Relaxed structures: B2PN

Biaxial strain was applied to B2PN in the (001) plane. Positive strain is tensile. Indices refer to the conventional cell of the ordered crystal (P-4m2). The atoms and the rest of the lattice relaxed, so that the only stress is the imposed one.

B2PN (P-4m2), relaxed in PBE+D3 (CP2K):
{"group": "P-4m2", "cell": {"a": 2.893, "c": 4.14}, "sites": [["B", "2g", 0, 0.5, 0.7921], ["N", "1a", 0, 0, 0], ["P", "1c", 0.5, 0.5, 0.5]]}

B2PN (P-4m2), -0.8% biaxial strain in the (001) plane, relaxed in PBEsol (VASP):
{"group": "P-4m2", "cell": {"a": 2.863, "c": 4.15}, "sites": [["B", "2g", 0, 0.5, 0.795], ["N", "1a", 0, 0, 0], ["P", "1c", 0.5, 0.5, 0.5]]}

B2PN (P-4m2), -0.8% biaxial strain in the (001) plane, relaxed in r2SCAN (VASP):
{"group": "P-4m2", "cell": {"a": 2.879, "c": 4.15}, "sites": [["B", "2g", 0, 0.5, 0.792], ["N", "1a", 0, 0, 0], ["P", "1c", 0.5, 0.5, 0.5]]}

B2PN (P-4m2), -0.8% biaxial strain in the (001) plane, relaxed in PBE+D3 (CP2K):
{"group": "P-4m2", "cell": {"a": 2.87, "c": 4.154}, "sites": [["B", "2g", 0, 0.5, 0.7927], ["N", "1a", 0, 0, 0], ["P", "1c", 0.5, 0.5, 0.5]]}

B2PN (P-4m2), -1.6% biaxial strain in the (001) plane, relaxed in PBEsol (VASP):
{"group": "P-4m2", "cell": {"a": 2.84, "c": 4.165}, "sites": [["B", "2g", 0, 0.5, 0.7955], ["N", "1a", 0, 0, 0], ["P", "1c", 0.5, 0.5, 0.5]]}

B2PN (P-4m2), -1.6% biaxial strain in the (001) plane, relaxed in r2SCAN (VASP):
{"group": "P-4m2", "cell": {"a": 2.856, "c": 4.164}, "sites": [["B", "2g", 0, 0.5, 0.7926], ["N", "1a", 0, 0, 0], ["P", "1c", 0.5, 0.5, 0.5]]}

B2PN (P-4m2), -1.6% biaxial strain in the (001) plane, relaxed in PBE+D3 (CP2K):
{"group": "P-4m2", "cell": {"a": 2.847, "c": 4.168}, "sites": [["B", "2g", 0, 0.5, 0.7932], ["N", "1a", 0, 0, 0], ["P", "1c", 0.5, 0.5, 0.5]]}

B2PN (P-4m2), -2.4% biaxial strain in the (001) plane, relaxed in PBEsol (VASP):
{"group": "P-4m2", "cell": {"a": 2.817, "c": 4.181}, "sites": [["B", "2g", 0, 0.5, 0.7959], ["N", "1a", 0, 0, 0], ["P", "1c", 0.5, 0.5, 0.5]]}

B2PN (P-4m2), -2.4% biaxial strain in the (001) plane, relaxed in PBE (GPAW):
{"group": "P-4m2", "cell": {"a": 2.837, "c": 4.201}, "sites": [["B", "2g", 0, 0.5, 0.7945], ["N", "1a", 0, 0, 0], ["P", "1c", 0.5, 0.5, 0.5]]}

B2PN (P-4m2), -2.4% biaxial strain in the (001) plane, relaxed in r2SCAN (VASP):
{"group": "P-4m2", "cell": {"a": 2.832, "c": 4.178}, "sites": [["B", "2g", 0, 0.5, 0.7931], ["N", "1a", 0, 0, 0], ["P", "1c", 0.5, 0.5, 0.5]]}

B2PN (P-4m2), -2.4% biaxial strain in the (001) plane, relaxed in PBE+D3 (CP2K):
{"group": "P-4m2", "cell": {"a": 2.823, "c": 4.183}, "sites": [["B", "2g", 0, 0.5, 0.7938], ["N", "1a", 0, 0, 0], ["P", "1c", 0.5, 0.5, 0.5]]}

B2PN (P-4m2), -2.4% biaxial strain in the (001) plane, other dimensions held, relaxed in PBEsol (VASP):
{"group": "P-4m2", "cell": {"a": 2.817, "c": 4.134}, "sites": [["B", "2g", 0, 0.5, 0.7963], ["N", "1a", 0, 0, 0], ["P", "1c", 0.5, 0.5, 0.5]]}

B2PN (P-4m2), -2.4% biaxial strain in the (001) plane, other dimensions held, relaxed in r2SCAN (VASP):
{"group": "P-4m2", "cell": {"a": 2.832, "c": 4.136}, "sites": [["B", "2g", 0, 0.5, 0.7934], ["N", "1a", 0, 0, 0], ["P", "1c", 0.5, 0.5, 0.5]]}

B2PN (P-4m2), -2.4% biaxial strain in the (001) plane, other dimensions held, relaxed in PBE+D3 (CP2K):
{"group": "P-4m2", "cell": {"a": 2.823, "c": 4.14}, "sites": [["B", "2g", 0, 0.5, 0.7941], ["N", "1a", 0, 0, 0], ["P", "1c", 0.5, 0.5, 0.5]]}
